Computed properties of MnFeCoNi (P2/m)

The starting structure is that of NiFe (R-3m), with 1/2 of the Ni replaced by Co and 1/2 of the Fe replaced by Mn in one ordered arrangement.

We optimised the atoms and lattice with plane-wave PBE in VASP, keeping the symmetry. For comparison we relaxed it with the machine-learned potential MACE-MPA-0.

Computing times, on virtual CPUs of a shared server
Method | k-points | One run
PBE (VASP) | 10×16×10 | 3.2 min on 8 CPUs
MACE-MPA-0 | n/a | under 1 s on 1 CPU
One run is the wall time to compute the 4-atom cell from scratch, at fixed geometry with those k-points, plus any analysis of its bands, orbitals and charges, which differs between methods.

The density of states is a broadened average over interpolated bands, and can be 20% or more from the value at the Fermi level itself. The formation energy's elemental references include antiferromagnetic fcc Mn. The Fermi velocity is from interpolated bands, which at times puts it 10 to 20% too low. Bulk MnFeCoNi was computed with parallel spins. At its relaxed geometry under PBE, the lower of two antiparallel starts ends within 15 meV per magnetic atom, so the true order is left open. The k-mesh alone can make changes of about 3% in the density of states, so its trend here is hardly resolved.

The crystal is monoclinic (P2/m). Its primitive cell in POSCAR format:
MnFeCoNi
1.0
4.3603 0 0.0039
0 2.4729 0
-1.4941 0 4.0981
Mn Fe Co Ni
1 1 1 1
Direct
0 0 0
0.5 0.5 0
0 0.5 0.5
0.5 0 0.5

At 0 K, MACE-MPA-0 finds no imaginary vibration in a supercell of 64 atoms. In PBE it is unstable against its elements.

Formation energy (eV/atom): PBE gives 0.098, MACE-MPA-0 gives 0.042
Spin moment per atom (μB): PBE gives 1.39
Volume per atom (Å³): PBE gives 11.05, MACE-MPA-0 gives 11.22
Bulk modulus (GPa): MACE-MPA-0 gives 147
Density of states at E_F (states/eV per atom): PBE gives 1.54
Mean Fermi velocity (10⁵ m/s): PBE gives 2.1

It has no band gap in PBE, and the states at the Fermi level are mainly Mn d, Co d and Fe d.

A sample of this composition has been made, with a cell that fits Fm-3m (quoted by Kitagawa, 2022).